Relaxed structures: La4O

In La4O, every La atom was replaced by Sc, Y or Lu. Each began in the structure of La4O, and the atoms and the lattice relaxed within its symmetry.

La4O (Pm-3m), relaxed in r2SCAN+rVV10 (VASP):
{"group": "Pm-3m", "cell": {"a": 5.174}, "sites": [["La", "1a", 0, 0, 0], ["La", "3c", 0, 0.5, 0.5], ["O", "1b", 0.5, 0.5, 0.5]]}

La4O (Pm-3m), relaxed in OFR2 (VASP):
{"group": "Pm-3m", "cell": {"a": 5.138}, "sites": [["La", "1a", 0, 0, 0], ["La", "3c", 0, 0.5, 0.5], ["O", "1b", 0.5, 0.5, 0.5]]}

Sc4O (Pm-3m), relaxed in r2SCAN (VASP):
{"group": "Pm-3m", "cell": {"a": 4.564}, "sites": [["O", "1b", 0.5, 0.5, 0.5], ["Sc", "1a", 0, 0, 0], ["Sc", "3c", 0, 0.5, 0.5]]}

Sc4O (Pm-3m), relaxed in OFR2 (VASP):
{"group": "Pm-3m", "cell": {"a": 4.528}, "sites": [["O", "1b", 0.5, 0.5, 0.5], ["Sc", "1a", 0, 0, 0], ["Sc", "3c", 0, 0.5, 0.5]]}

Y4O (Pm-3m), relaxed in LDA (GPAW):
{"group": "Pm-3m", "cell": {"a": 4.813}, "sites": [["O", "1b", 0.5, 0.5, 0.5], ["Y", "1a", 0, 0, 0], ["Y", "3c", 0, 0.5, 0.5]]}

Y4O (Pm-3m), relaxed in OFR2 (VASP):
{"group": "Pm-3m", "cell": {"a": 4.916}, "sites": [["O", "1b", 0.5, 0.5, 0.5], ["Y", "1a", 0, 0, 0], ["Y", "3c", 0, 0.5, 0.5]]}

Lu4O (Pm-3m), relaxed in r2SCAN (VASP):
{"group": "Pm-3m", "cell": {"a": 4.802}, "sites": [["Lu", "1a", 0, 0, 0], ["Lu", "3c", 0, 0.5, 0.5], ["O", "1b", 0.5, 0.5, 0.5]]}

Lu4O (Pm-3m), relaxed in LDA (GPAW):
{"group": "Pm-3m", "cell": {"a": 4.65}, "sites": [["Lu", "1a", 0, 0, 0], ["Lu", "3c", 0, 0.5, 0.5], ["O", "1b", 0.5, 0.5, 0.5]]}

Lu4O (Pm-3m), relaxed in r2SCAN+rVV10 (VASP):
{"group": "Pm-3m", "cell": {"a": 4.781}, "sites": [["Lu", "1a", 0, 0, 0], ["Lu", "3c", 0, 0.5, 0.5], ["O", "1b", 0.5, 0.5, 0.5]]}

Lu4O (Pm-3m), relaxed in OFR2 (VASP):
{"group": "Pm-3m", "cell": {"a": 4.749}, "sites": [["Lu", "1a", 0, 0, 0], ["Lu", "3c", 0, 0.5, 0.5], ["O", "1b", 0.5, 0.5, 0.5]]}

Y4O (Pm-3m), held on the lattice of La4O, relaxed in r2SCAN (VASP):
{"group": "Pm-3m", "cell": {"a": 5.202}, "sites": [["O", "1b", 0.5, 0.5, 0.5], ["Y", "1a", 0, 0, 0], ["Y", "3c", 0, 0.5, 0.5]]}

Y4O (Pm-3m), held on the lattice of La4O, relaxed in LDA (GPAW):
{"group": "Pm-3m", "cell": {"a": 5.049}, "sites": [["O", "1b", 0.5, 0.5, 0.5], ["Y", "1a", 0, 0, 0], ["Y", "3c", 0, 0.5, 0.5]]}

Y4O (Pm-3m), held on the lattice of La4O, relaxed in OFR2 (VASP):
{"group": "Pm-3m", "cell": {"a": 5.138}, "sites": [["O", "1b", 0.5, 0.5, 0.5], ["Y", "1a", 0, 0, 0], ["Y", "3c", 0, 0.5, 0.5]]}
